Relaxed structures: Ge3Si3N8

In Ge3Si3N8, every Si atom was replaced by Sn or Hf. Each began in the structure of Ge3Si3N8, and the atoms and the lattice relaxed within its symmetry.

Ge3Hf3N8 (Pm), unstable to distortion according to a learned potential, relaxed in PBEsol (VASP):
{"group": "Pm", "cell": {"a": 7.999, "b": 3.264, "c": 8.5, "beta": 117.18}, "sites": [["Ge", "1a", 0.2758, 0, 0.843], ["Ge", "1a", 0.6253, 0, 0.7696], ["Ge", "1b", 0.3675, 0.5, 0.2203], ["Hf", "1a", 0.1468, 0, 0.4313], ["Hf", "1b", 0.7138, 0.5, 0.1473], ["Hf", "1b", 0.8569, 0.5, 0.5735], ["N", "1a", 0.0256, 0, 0.6691], ["N", "1a", 0.2706, 0, 0.2622], ["N", "1a", 0.368, 0, 0.6808], ["N", "1a", 0.6972, 0, 0.0079], ["N", "1b", 0.343, 0.5, 0.9817], ["N", "1b", 0.6213, 0.5, 0.3341], ["N", "1b", 0.7083, 0.5, 0.7171], ["N", "1b", 0.98, 0.5, 0.3619]]}
